Relaxed structures: Y3PdAg2

Films of Y3PdAg2 with (110) faces were cut to different thicknesses. Each has the bulk's composition, and bare surfaces. The in-plane lattice was held at the bulk's, and all atoms relaxed.

Y3PdAg2 (P4/mmm), relaxed in r2SCAN+SOC:
{"group": "P4/mmm", "cell": {"a": 3.565, "c": 10.848}, "sites": [["Ag", "2h", 0.5, 0.5, 0.1695], ["Pd", "1d", 0.5, 0.5, 0.5], ["Y", "1a", 0, 0, 0], ["Y", "2g", 0, 0, 0.3425]]}

The (110) surface of Y3PdAg2 (P4/mmm), 5.0 Å film, relaxed in r2SCAN:
12
Lattice="10.8536 0 0 0 5.0426 0 0 0 15.4951" pbc="T T F"
Y 0 2.521 6.443
Y 3.714 2.521 6.476
Y 7.139 2.521 6.476
Ag 1.811 0 6.756
Pd 5.427 0 6.824
Ag 9.043 0 6.756
Ag 1.811 2.521 8.739
Pd 5.427 2.521 8.671
Ag 9.043 2.521 8.739
Y 3.714 0 9.019
Y 7.139 0 9.019
Y 0 0 9.052

The (110) surface of Y3PdAg2 (P4/mmm), 5.0 Å film, relaxed in PBEsol:
12
Lattice="10.7239 0 0 0 4.9877 0 0 0 15.4951" pbc="T T F"
Y 0 2.494 6.443
Y 3.67 2.494 6.475
Y 7.054 2.494 6.475
Ag 1.789 0 6.78
Pd 5.362 0 6.837
Ag 8.935 0 6.78
Ag 1.789 2.494 8.715
Pd 5.362 2.494 8.658
Ag 8.935 2.494 8.715
Y 3.67 0 9.02
Y 7.054 0 9.02
Y 0 0 9.052

The (110) surface of Y3PdAg2 (P4/mmm), 5.0 Å film, relaxed in r2SCAN+SOC:
12
Lattice="10.8478 0 0 0 5.0422 0 0 0 15.4951" pbc="T T F"
Y 0 2.521 6.442
Y 3.712 2.521 6.473
Y 7.135 2.521 6.473
Ag 1.81 0 6.758
Pd 5.424 0 6.825
Ag 9.038 0 6.758
Ag 1.81 2.521 8.737
Pd 5.424 2.521 8.67
Ag 9.038 2.521 8.737
Y 3.712 0 9.022
Y 7.135 0 9.022
Y 0 0 9.053

The (110) surface of Y3PdAg2 (P4/mmm), 7.5 Å film, relaxed in r2SCAN:
18
Lattice="10.8536 0 0 0 5.0426 0 0 0 17.9901" pbc="T T F"
Y 0 2.521 6.419
Y 3.708 2.521 6.51
Y 7.146 2.521 6.51
Ag 1.827 0 6.634
Ag 9.026 0 6.634
Pd 5.427 0 6.764
Y 0 0 8.995
Y 3.704 0 8.995
Y 7.149 0 8.995
Ag 1.766 2.521 8.995
Pd 5.427 2.521 8.995
Ag 9.088 2.521 8.995
Pd 5.427 0 11.226
Ag 1.827 0 11.356
Ag 9.026 0 11.356
Y 3.708 2.521 11.48
Y 7.146 2.521 11.48
Y 0 2.521 11.571

The (110) surface of Y3PdAg2 (P4/mmm), 7.5 Å film, relaxed in PBEsol:
18
Lattice="10.7239 0 0 0 4.9877 0 0 0 17.9901" pbc="T T F"
Y 0 2.494 6.443
Y 3.663 2.494 6.531
Y 7.06 2.494 6.531
Ag 1.806 0 6.662
Ag 8.918 0 6.662
Pd 5.362 0 6.779
Y 0 0 8.995
Y 3.656 0 8.995
Y 7.068 0 8.995
Ag 1.753 2.494 8.995
Pd 5.362 2.494 8.995
Ag 8.971 2.494 8.995
Pd 5.362 0 11.211
Ag 1.806 0 11.328
Ag 8.918 0 11.328
Y 0 2.494 11.547
Y 3.663 2.494 11.459
Y 7.06 2.494 11.459

The (110) surface of Y3PdAg2 (P4/mmm), 7.5 Å film, relaxed in r2SCAN+SOC:
18
Lattice="10.8478 0 0 0 5.0422 0 0 0 17.9901" pbc="T T F"
Y 0 2.521 6.418
Y 3.705 2.521 6.509
Y 7.143 2.521 6.509
Ag 1.826 0 6.636
Ag 9.021 0 6.636
Pd 5.424 0 6.764
Y 0 0 8.995
Y 3.702 0 8.995
Y 7.146 0 8.995
Ag 1.766 2.521 8.995
Pd 5.424 2.521 8.995
Ag 9.082 2.521 8.995
Pd 5.424 0 11.226
Ag 1.826 0 11.354
Ag 9.021 0 11.354
Y 3.705 2.521 11.481
Y 7.143 2.521 11.481
Y 0 2.521 11.572

The (110) surface of Y3PdAg2 (P4/mmm), 10.0 Å film, relaxed in r2SCAN:
24
Lattice="10.8536 0 0 0 5.0426 0 0 0 20.4852" pbc="T T F"
Y 0 2.521 6.359
Y 3.715 2.521 6.446
Y 7.138 2.521 6.446
Ag 1.837 0 6.662
Ag 9.016 0 6.662
Pd 5.427 0 6.782
Ag 1.784 2.521 8.8
Pd 5.427 2.521 8.793
Ag 9.069 2.521 8.8
Y 0 0 9.003
Y 3.717 0 9.032
Y 7.137 0 9.032
Y 0 2.521 11.482
Y 3.717 2.521 11.453
Y 7.137 2.521 11.453
Ag 1.784 0 11.685
Pd 5.427 0 11.692
Ag 9.069 0 11.685
Pd 5.427 2.521 13.704
Ag 1.837 2.521 13.823
Ag 9.016 2.521 13.823
Y 3.715 0 14.039
Y 7.138 0 14.039
Y 0 0 14.126

The (110) surface of Y3PdAg2 (P4/mmm), 10.0 Å film, relaxed in PBEsol:
24
Lattice="10.7239 0 0 0 4.9877 0 0 0 20.4852" pbc="T T F"
Y 0 2.494 6.4
Y 3.672 2.494 6.467
Y 7.052 2.494 6.467
Ag 1.817 0 6.713
Ag 8.907 0 6.713
Pd 5.362 0 6.812
Ag 1.774 2.494 8.803
Pd 5.362 2.494 8.786
Ag 8.95 2.494 8.803
Y 0 0 9.03
Y 3.672 0 9.051
Y 7.051 0 9.051
Y 3.672 2.494 11.434
Y 7.051 2.494 11.434
Y 0 2.494 11.455
Ag 1.774 0 11.682
Pd 5.362 0 11.699
Ag 8.95 0 11.682
Pd 5.362 2.494 13.673
Ag 1.817 2.494 13.772
Ag 8.907 2.494 13.772
Y 3.672 0 14.018
Y 7.052 0 14.018
Y 0 0 14.085

The (110) surface of Y3PdAg2 (P4/mmm), 10.0 Å film, relaxed in r2SCAN+SOC:
24
Lattice="10.8478 0 0 0 5.0422 0 0 0 20.4852" pbc="T T F"
Y 0 2.521 6.358
Y 3.712 2.521 6.445
Y 7.136 2.521 6.445
Ag 1.836 0 6.664
Ag 9.012 0 6.664
Pd 5.424 0 6.783
Ag 1.785 2.521 8.798
Pd 5.424 2.521 8.791
Ag 9.063 2.521 8.798
Y 0 0 9.004
Y 3.713 0 9.033
Y 7.134 0 9.033
Y 0 2.521 11.481
Y 3.713 2.521 11.452
Y 7.134 2.521 11.452
Ag 1.785 0 11.687
Pd 5.424 0 11.695
Ag 9.063 0 11.687
Pd 5.424 2.521 13.702
Ag 1.836 2.521 13.821
Ag 9.012 2.521 13.821
Y 3.712 0 14.04
Y 7.136 0 14.04
Y 0 0 14.128
